Relaxed structures: CdSnAsP

The As and P atoms of CdSnAsP were arranged in different patterns on the sites that they share. All patterns used one cell of 16 atoms with 8 of these sites, and the atoms and the lattice relaxed.

CdSnAsP (C2), relaxed in r2SCAN (VASP):
{"group": "C2", "cell": {"a": 8.39, "b": 12.206, "c": 5.93, "beta": 134.96}, "sites": [["As", "2a", 0, 0.8722, 0], ["As", "2b", 0, 0.6278, 0.5], ["Cd", "4c", 0.2313, 0.25, 0.9813], ["P", "2a", 0, 0.3781, 0], ["P", "2b", 0, 0.1219, 0.5], ["Sn", "4c", 0.25, 0.5, 0.4928]]}

CdSnAsP (C2), relaxed in PBEsol (VASP):
{"group": "C2", "cell": {"a": 8.369, "b": 12.08, "c": 5.917, "beta": 134.92}, "sites": [["As", "2a", 0, 0.8705, 0], ["As", "2b", 0, 0.6297, 0.5], ["Cd", "4c", 0.2305, 0.2499, 0.9806], ["P", "2a", 0, 0.3767, 0], ["P", "2b", 0, 0.1235, 0.5], ["Sn", "4c", 0.25, 0, 0.5073]]}

CdSnAsP (C2), C2 order with 67% unlike pairs, relaxed in r2SCAN (VASP):
{"group": "C2", "cell": {"a": 8.39, "b": 12.207, "c": 5.93, "beta": 134.96}, "sites": [["As", "2a", 0, 0.6278, 0], ["As", "2b", 0, 0.8722, 0.5], ["Cd", "4c", 0.2313, 0.25, 0.9813], ["P", "2a", 0, 0.1219, 0], ["P", "2b", 0, 0.378, 0.5], ["Sn", "4c", 0.25, 0.5, 0.5072]]}

CdSnAsP (C2), C2 order with 67% unlike pairs, relaxed in PBEsol (VASP):
{"group": "C2", "cell": {"a": 8.369, "b": 12.08, "c": 5.917, "beta": 134.92}, "sites": [["As", "2a", 0, 0.6295, 0], ["As", "2b", 0, 0.8703, 0.5], ["Cd", "4c", 0.2305, 0.2501, 0.9806], ["P", "2a", 0, 0.1233, 0], ["P", "2b", 0, 0.3765, 0.5], ["Sn", "4c", 0.25, 0.5, 0.5073]]}

CdSnAsP (Ama2), C2 order with 58% unlike pairs, relaxed in PBEsol (VASP):
{"group": "Ama2", "cell": {"a": 8.377, "b": 8.372, "c": 12.079}, "sites": [["As", "4a", 0, 0, 0.1309], ["As", "4b", 0.25, 0.2513, 0.3704], ["Cd", "8c", 0.0097, 0.24, 0.75], ["P", "4a", 0, 0, 0.6221], ["P", "4b", 0.25, 0.2483, 0.8765], ["Sn", "4b", 0.25, 0.0036, 0.0007], ["Sn", "4b", 0.25, 0.4961, 0.9993]]}

CdSnAsP (P1), relaxed in PBEsol (VASP):
16
Lattice="4.2012 0.0017 6.0479 -4.1977 0 6.0454 -0.0017 -8.3436 -0.0012" pbc="T T T"
P 0.008 -6.23 1.549
As 0.008 -2.105 1.488
Sn -2.073 -6.252 3.026
Sn 2.075 -6.224 3.037
Sn -2.105 -2.089 3.056
Sn 2.106 -2.122 3.067
P -2.119 -8.33 4.522
P -2.114 -4.183 4.537
As 2.112 -8.333 4.615
P 2.116 -4.185 4.555
Cd -0.001 -4.171 5.926
Cd -0.085 -0.004 6.014
Cd -4.119 -8.263 6.089
As -0.003 -6.234 7.525
As -0.004 -2.113 7.534
Cd 0.004 -4.244 12.053
